Computed properties of Ag2CdSiSe2Te2 (Cm)

Ag2CdSiSe2Te2 was modelled from Ag2CdSiSe2Te2 (Fmm2) by rearranging the Se and Te atoms into a pattern of space group Cm.

The geometry is from HSE06 (VASP, 450 eV cutoff) under symmetry constraints. Values from r2SCAN (VASP) follow a separate relaxation.

Computing times, on virtual CPUs of a shared AMD EPYC server
Method | k-points | One run
HSE06 (VASP) | 2×2×2 | 9.9 min on 16 CPUs
r2SCAN (VASP) | 5×5×4 | 3 min on 16 CPUs
TM (VASP) | 5×5×4 | 5.9 min on 8 CPUs
sX-LDA (VASP) | 2×2×2 | 13 min on 16 CPUs
One run is the wall time to compute the 16-atom cell from scratch, at fixed geometry with those k-points, plus any analysis of its bands, orbitals and charges, which differs between methods. Semilocal runs correct the energies, forces and stresses of HSE06 (VASP) and sX-LDA (VASP) for a coarse k-mesh, and a single run's time leaves them out.

Spin-orbit coupling is left out of the properties listed below, though the crystal holds Te. The HSE06 k-mesh is coarse, which can put its gap about 0.05 eV off.

The crystal is monoclinic (Cm). Its primitive cell in POSCAR format:
Ag2CdSiSe2Te2
1.0
-3.0457 3.0226 6.2255
-3.1073 2.9592 -6.2255
-5.9834 -6.1546 -0.0628
Si Se Te Ag Cd
2 4 4 4 2
Direct
0.2425 0.7575 0.4915
0.7374 0.2626 0.9878
0.1272 0.8728 0.2807
0.6301 0.3699 0.7687
0.5685 0.8659 0.5001
0.1341 0.4315 0.5001
0.1144 0.8856 0.7171
0.618 0.382 0.2237
0.0916 0.3675 0.0011
0.6325 0.9084 0.0011
0.7516 0.7719 0.2689
0.2552 0.2772 0.741
0.2281 0.2484 0.2689
0.7228 0.7448 0.741
0.7449 0.2551 0.5027
0.2321 0.7679 0.0056

Property | Method and value
Band gap (eV) | HSE06 gives 1.18, r2SCAN gives 0.63
Formation energy (eV/atom) | HSE06 gives −0.365, r2SCAN gives −0.317
Volume per atom (Å³) | HSE06 gives 28.66, r2SCAN gives 28.47

In HSE06 the gap is direct in this ordered cell; the valence edge is mainly Te p, Se p and Ag d. PBEsol in the program VASP disagrees on the band gap, giving 0.21 eV. Local-orbital vdW-DF-cx in the program SIESTA disagrees on the band gap, giving 0.30 eV.

At 0 K, the machine-learned potential PET-OMat-S finds no imaginary vibration at the zone centre. In HSE06 another ordering, of space group Pc, lies 4 meV/atom lower.